Relaxed structures: Ti2GeO

In Ti2GeO, every Ti atom was replaced by V or Ru. Each began in the structure of Ti2GeO, and the atoms and the lattice relaxed within its symmetry.

Ti2GeO (R3m), relaxed in LDA (VASP):
{"group": "R3m", "cell": {"a": 2.836, "c": 21.029}, "sites": [["Ge", "3a", 0, 0, 0.5919], ["O", "3a", 0, 0, 0.7583], ["Ti", "3a", 0, 0, 0.0277], ["Ti", "3a", 0, 0, 0.1568]]}

Ti2GeO (R3m), relaxed in r2SCAN-L (VASP):
{"group": "R3m", "cell": {"a": 2.879, "c": 21.449}, "sites": [["Ge", "3a", 0, 0, 0.4082], ["O", "3a", 0, 0, 0.2415], ["Ti", "3a", 0, 0, 0.8426], ["Ti", "3a", 0, 0, 0.973]]}

Ti2GeO (R3m), relaxed in r2SCAN+rVV10 (our DFT code):
{"group": "R3m", "cell": {"a": 2.86, "c": 21.362}, "sites": [["Ge", "3a", 0, 0, 0.5916], ["O", "3a", 0, 0, 0.7586], ["Ti", "3a", 0, 0, 0.0271], ["Ti", "3a", 0, 0, 0.1574]]}

Ti2GeO (R3m), relaxed in WC (SIESTA):
{"group": "R3m", "cell": {"a": 2.865, "c": 21.3}, "sites": [["Ge", "3a", 0, 0, 0.4081], ["O", "3a", 0, 0, 0.2417], ["Ti", "3a", 0, 0, 0.8431], ["Ti", "3a", 0, 0, 0.9725]]}

V2GeO (R3m), relaxed in PBEsol (our DFT code):
{"group": "R3m", "cell": {"a": 2.708, "c": 21.103}, "sites": [["Ge", "3a", 0, 0, 0.5921], ["O", "3a", 0, 0, 0.7585], ["V", "3a", 0, 0, 0.027], ["V", "3a", 0, 0, 0.1571]]}

V2GeO (R3m), relaxed in LDA (VASP):
{"group": "R3m", "cell": {"a": 2.695, "c": 20.949}, "sites": [["Ge", "3a", 0, 0, 0.408], ["O", "3a", 0, 0, 0.2415], ["V", "3a", 0, 0, 0.8431], ["V", "3a", 0, 0, 0.9728]]}

V2GeO (R3m), relaxed in r2SCAN-L (VASP):
{"group": "R3m", "cell": {"a": 2.733, "c": 21.302}, "sites": [["Ge", "3a", 0, 0, 0.5923], ["O", "3a", 0, 0, 0.7582], ["V", "3a", 0, 0, 0.0265], ["V", "3a", 0, 0, 0.1577]]}

Ru2GeO (R3m), unstable to distortion according to a learned potential, relaxed in PBEsol (our DFT code):
{"group": "R3m", "cell": {"a": 2.843, "c": 22.363}, "sites": [["Ge", "3a", 0, 0, 0.4109], ["O", "3a", 0, 0, 0.2204], ["Ru", "3a", 0, 0, 0.8373], ["Ru", "3a", 0, 0, 0.9967]]}

Ru2GeO (R3m), unstable to distortion according to a learned potential, relaxed in LDA (VASP):
{"group": "R3m", "cell": {"a": 2.837, "c": 21.663}, "sites": [["Ge", "3a", 0, 0, 0.4097], ["O", "3a", 0, 0, 0.2236], ["Ru", "3a", 0, 0, 0.8387], ["Ru", "3a", 0, 0, 0.9933]]}

Ru2GeO (R3m), unstable to distortion according to a learned potential, relaxed in r2SCAN-L (VASP):
{"group": "R3m", "cell": {"a": 2.89, "c": 22.219}, "sites": [["Ge", "3a", 0, 0, 0.4103], ["O", "3a", 0, 0, 0.2215], ["Ru", "3a", 0, 0, 0.8379], ["Ru", "3a", 0, 0, 0.9957]]}

Ru2GeO (R3m), unstable to distortion according to a learned potential, relaxed in r2SCAN+rVV10 (our DFT code):
{"group": "R3m", "cell": {"a": 2.858, "c": 21.934}, "sites": [["Ge", "3a", 0, 0, 0.5901], ["O", "3a", 0, 0, 0.7776], ["Ru", "3a", 0, 0, 0.0051], ["Ru", "3a", 0, 0, 0.1619]]}

Ru2GeO (R3m), unstable to distortion according to a learned potential, relaxed in HSE06 (our DFT code):
{"group": "R3m", "cell": {"a": 2.85, "c": 22.312}, "sites": [["Ge", "3a", 0, 0, 0.4108], ["O", "3a", 0, 0, 0.2198], ["Ru", "3a", 0, 0, 0.8374], ["Ru", "3a", 0, 0, 0.9974]]}

Ru2GeO (R3m), unstable to distortion according to a learned potential, relaxed in WC (SIESTA):
{"group": "R3m", "cell": {"a": 2.861, "c": 22.096}, "sites": [["Ge", "3a", 0, 0, 0.59], ["O", "3a", 0, 0, 0.7774], ["Ru", "3a", 0, 0, 0.0058], ["Ru", "3a", 0, 0, 0.1616]]}
